Relaxed structures: BaSi2

In BaSi2, a fraction x of the Ba atoms was replaced by Sr. Every composition used one cell of 24 atoms with 8 of these sites, and the atoms and the lattice relaxed.

Ba7SrSi16 (Pm), relaxed in PBEsol:
{"group": "Pm", "cell": {"a": 8.772, "b": 6.596, "c": 11.307, "beta": 90.15}, "sites": [["Ba", "1a", 0.0163, 0, 0.8089], ["Ba", "1a", 0.3389, 0, 0.0946], ["Ba", "1a", 0.8369, 0, 0.4063], ["Ba", "1b", 0.1582, 0.5, 0.5953], ["Ba", "1b", 0.483, 0.5, 0.3088], ["Ba", "1b", 0.6644, 0.5, 0.9046], ["Ba", "1b", 0.9865, 0.5, 0.1896], ["Si", "1a", 0.1967, 0, 0.5402], ["Si", "1a", 0.4201, 0, 0.4129], ["Si", "1a", 0.6926, 0, 0.9619], ["Si", "1a", 0.9166, 0, 0.0907], ["Si", "1b", 0.0875, 0.5, 0.9048], ["Si", "1b", 0.3106, 0.5, 0.0336], ["Si", "1b", 0.5758, 0.5, 0.5913], ["Si", "1b", 0.8018, 0.5, 0.4647], ["Si", "2c", 0.1923, 0.181, 0.3566], ["Si", "2c", 0.3152, 0.3182, 0.8503], ["Si", "2c", 0.6898, 0.1816, 0.1453], ["Si", "2c", 0.8027, 0.3175, 0.6475], ["Sr", "1a", 0.5142, 0, 0.6926]]}

Ba3Sr5Si16 (Pm), relaxed in PBEsol (doubtful: two programs disagree under PBEsol):
{"group": "Pm", "cell": {"a": 8.741, "b": 6.454, "c": 11.054, "beta": 90.16}, "sites": [["Ba", "1a", 0.0205, 0, 0.8129], ["Ba", "1b", 0.479, 0.5, 0.3121], ["Ba", "1b", 0.9829, 0.5, 0.186], ["Si", "1a", 0.1985, 0, 0.5439], ["Si", "1a", 0.4174, 0, 0.4082], ["Si", "1a", 0.6945, 0, 0.9586], ["Si", "1a", 0.9142, 0, 0.0964], ["Si", "1b", 0.0902, 0.5, 0.8991], ["Si", "1b", 0.3094, 0.5, 0.036], ["Si", "1b", 0.5779, 0.5, 0.5959], ["Si", "1b", 0.8016, 0.5, 0.462], ["Si", "2c", 0.1869, 0.185, 0.3558], ["Si", "2c", 0.3201, 0.3141, 0.8482], ["Si", "2c", 0.6848, 0.1859, 0.1462], ["Si", "2c", 0.8071, 0.3134, 0.6494], ["Sr", "1a", 0.347, 0, 0.0943], ["Sr", "1a", 0.519, 0, 0.6894], ["Sr", "1a", 0.8436, 0, 0.4074], ["Sr", "1b", 0.1505, 0.5, 0.5944], ["Sr", "1b", 0.656, 0.5, 0.904]]}

SrSi2 (Pnma), relaxed in r2SCAN:
{"group": "Pnma", "cell": {"a": 8.593, "b": 6.486, "c": 11.151}, "sites": [["Si", "4c", 0.0722, 0.75, 0.9127], ["Si", "4c", 0.2009, 0.25, 0.54], ["Si", "8d", 0.1976, 0.0657, 0.3552], ["Sr", "4c", 0.0136, 0.25, 0.8023], ["Sr", "4c", 0.1574, 0.75, 0.5945]]}
